Relaxed structures: Hf3Te2

The amount of Al in Hf3Te2 was varied, by putting it in place of one Hf atom (10-fold site) in cells of 25 and 10 atoms. In each cell the atoms and the lattice relaxed.

Hf3Te2 (I4/mmm), relaxed in LDA (SIESTA):
{"group": "I4/mmm", "cell": {"a": 3.634, "c": 17.431}, "sites": [["Hf", "2a", 0, 0, 0], ["Hf", "4e", 0, 0, 0.4051], ["Te", "4e", 0, 0, 0.1717]]}

Al substituting for Hf (10-fold site) in Hf3Te2 (I4/mmm), 6.67% Al, relaxed in r2SCAN+D3(BJ) (our DFT code):
{"group": "I4/m", "cell": {"a": 8.187, "c": 18.094}, "sites": [["Al", "2a", 0, 0, 0], ["Hf", "4e", 0, 0, 0.4062], ["Hf", "8h", 0.0922, 0.3039, 0.5], ["Hf", "16i", 0.101, 0.2978, 0.0936], ["Te", "4e", 0, 0, 0.1677], ["Te", "16i", 0.0997, 0.3013, 0.3332]]}

Al substituting for Hf (10-fold site) in Hf3Te2 (I4/mmm), 6.67% Al, relaxed in rVV10 (our DFT code):
{"group": "I4/m", "cell": {"a": 8.288, "c": 18.416}, "sites": [["Al", "2a", 0, 0, 0], ["Hf", "4e", 0, 0, 0.4072], ["Hf", "8h", 0.0926, 0.3, 0.5], ["Hf", "16i", 0.1006, 0.2977, 0.0908], ["Te", "4e", 0, 0, 0.1674], ["Te", "16i", 0.0997, 0.3014, 0.3332]]}

Al substituting for Hf (10-fold site) in Hf3Te2 (I4/mmm), 6.67% Al, relaxed in HSE06+D3(BJ) (our DFT code):
{"group": "I4/m", "cell": {"a": 8.091, "c": 17.179}, "sites": [["Al", "2a", 0, 0, 0], ["Hf", "4e", 0, 0, 0.4004], ["Hf", "8h", 0.0906, 0.3072, 0.5], ["Hf", "16i", 0.1011, 0.2961, 0.0998], ["Te", "4e", 0, 0, 0.1777], ["Te", "16i", 0.0989, 0.3018, 0.3257]]}

Al substituting for Hf (10-fold site) in Hf3Te2 (I4/mmm), 6.67% Al, relaxed in LDA (SIESTA):
{"group": "I4/m", "cell": {"a": 8.088, "c": 17.373}, "sites": [["Al", "2a", 0, 0, 0], ["Hf", "4e", 0, 0, 0.4047], ["Hf", "8h", 0.0922, 0.3006, 0.5], ["Hf", "16i", 0.1006, 0.2985, 0.0942], ["Te", "4e", 0, 0, 0.1729], ["Te", "16i", 0.1, 0.3011, 0.3277]]}

Al substituting for Hf (10-fold site) in Hf3Te2 (I4/mmm), 16.7% Al, relaxed in r2SCAN+D3(BJ) (our DFT code):
10
Lattice="-3.6394 3.6394 0 3.6358 3.6358 0 1.8179 1.8179 -8.9639" pbc="T T T"
Hf -0.002 3.638 -7.321
Hf 3.636 3.636 -7.295
Te 1.818 1.818 -5.952
Te 1.816 5.456 -5.971
Te -0.002 3.638 -2.993
Te 3.636 3.636 -3.012
Hf 1.818 1.818 -1.669
Hf 1.816 5.456 -1.643
Al 0 0 0
Hf -0.002 3.638 0

Al substituting for Hf (10-fold site) in Hf3Te2 (I4/mmm), 16.7% Al, relaxed in rVV10 (our DFT code):
10
Lattice="-3.6814 3.6814 0 3.6796 3.6796 0 1.8398 1.8398 -9.1725" pbc="T T T"
Hf -0.001 3.681 -7.542
Hf 3.68 3.68 -7.52
Te 1.84 1.84 -6.102
Te 1.839 5.52 -6.115
Te -0.001 3.681 -3.057
Te 3.68 3.68 -3.07
Hf 1.84 1.84 -1.653
Hf 1.839 5.52 -1.63
Al 0 0 0
Hf -0.001 3.681 0

Al substituting for Hf (10-fold site) in Hf3Te2 (I4/mmm), 16.7% Al, relaxed in HSE06+D3(BJ) (our DFT code):
10
Lattice="-3.6001 3.6001 0 3.5974 3.5974 0 1.7987 1.7987 -8.5093" pbc="T T T"
Hf -0.001 3.599 -6.863
Hf 3.597 3.597 -6.824
Te 1.797 5.397 -5.557
Te 1.799 1.799 -5.516
Te -0.001 3.599 -2.952
Te 3.597 3.597 -2.994
Hf 1.799 1.799 -1.685
Hf 1.797 5.397 -1.647
Al 0 0 0
Hf -0.001 3.599 0

Al substituting for Hf (10-fold site) in Hf3Te2 (I4/mmm), 16.7% Al, relaxed in LDA (SIESTA):
10
Lattice="-3.5975 3.5975 0 3.5946 3.5946 0 1.7973 1.7973 -8.6355" pbc="T T T"
Hf -0.001 3.596 -7.044
Hf 3.595 3.595 -7.005
Te 1.796 5.393 -5.665
Te 1.797 1.797 -5.649
Te -0.001 3.596 -2.97
Te 3.595 3.595 -2.986
Hf 1.797 1.797 -1.63
Hf 1.796 5.393 -1.591
Al 0 0 0
Hf -0.001 3.596 0
